NaAlTe2 (P-4m2)

This crystal was modelled from NaInTe2 (P-4m2) by replacing In by Al.

VASP relaxed the cell in HSE06, with PBE PAW potentials (Na_pv, Al, Te_GW), a 450 eV cutoff, Gaussian smearing of 0.02 eV, 25% exact exchange screened at 0.2 1/Å, and energies, forces and stresses corrected to twice the k-points along each axis by r2SCAN's change. A copy was also relaxed with r2SCAN (VASP) and the machine-learned potential PET-MAD-S 1.6.

Computing times, on virtual CPUs of a shared Intel Xeon server
Method | k-points | One run
HSE06 (VASP) | 5×5×3 | not given
r2SCAN (VASP) | 6×6×4 | not given
rSCAN (GPAW) | 6×6×4 | 76 s on 2 CPUs
mTASK (VASP) | 6×6×4 | not given
HSE12s (VASP) | 3×3×2 | not given
PET-MAD-S 1.6 | n/a | under 1 s on 1 CPU
One run is the wall time to compute the 4-atom cell from scratch, at fixed geometry with those k-points, plus any analysis of its bands, orbitals and charges, which differs between methods. Semilocal runs correct the energies, forces and stresses of HSE06 (VASP) for a coarse k-mesh, and a single run's time leaves them out.

Spin-orbit coupling is left out of the properties listed below, though the crystal holds Te.

The crystal is tetragonal (P-4m2). Its primitive cell in POSCAR format:
NaAlTe2
1.0
4.2798 0 0
0 4.2798 0
0 0 7.463
Na Al Te
1 1 2
Direct
0 0 0
0.5 0.5 0.5
0 0.5 0.2929
0.5 0 0.7071

At 0 K, PBEsol in the program VASP finds almost no stiffness against one strain.

Property | Method and value
Band gap (eV) | HSE06 gives 1.86, r2SCAN gives 1.53
Formation energy (eV/atom) | HSE06 gives −0.767, r2SCAN gives −0.780, PET-MAD-S 1.6 gives −0.807
Volume per atom (Å³) | HSE06 gives 34.17, r2SCAN gives 34.11, PET-MAD-S 1.6 gives 34.09
Bulk modulus (GPa) | PET-MAD-S 1.6 gives 29

In HSE06 the gap is indirect; the conduction edge is mainly Te s and Al s. mTASK in the program VASP disagrees on the band gap, giving 3.09 eV. Local-orbital PBEsol+D3(BJ) in the program SIESTA disagrees on the formation energy, giving −0.516 eV/atom.

A sample of this composition has been made, with a cell that fits I4/mcm (quoted by Elbaa et al., 2026).